Relaxed structures: Cs2RbLaCl6

In Cs2RbLaCl6, every Rb atom was replaced by Na or Ag. Each began in the structure of Cs2RbLaCl6, and the atoms and the lattice relaxed within its symmetry.

Cs2RbLaCl6 (Fm-3m), unstable to distortion according to a learned potential, relaxed in PBE (Quantum ESPRESSO):
{"group": "Fm-3m", "cell": {"a": 11.861}, "sites": [["Cl", "24e", 0, 0, 0.2345], ["Cs", "8c", 0.25, 0.25, 0.25], ["La", "4a", 0, 0, 0], ["Rb", "4b", 0, 0, 0.5]]}

Cs2NaLaCl6 (Fm-3m), relaxed in PBE (Quantum ESPRESSO):
{"group": "Fm-3m", "cell": {"a": 11.173}, "sites": [["Cl", "24e", 0, 0, 0.2489], ["Cs", "8c", 0.25, 0.25, 0.25], ["La", "4a", 0, 0, 0], ["Na", "4b", 0, 0, 0.5]]}

Cs2AgLaCl6 (Fm-3m), relaxed in PBE (Quantum ESPRESSO):
{"group": "Fm-3m", "cell": {"a": 11.102}, "sites": [["Ag", "4b", 0, 0, 0.5], ["Cl", "24e", 0, 0, 0.2505], ["Cs", "8c", 0.25, 0.25, 0.25], ["La", "4a", 0, 0, 0]]}
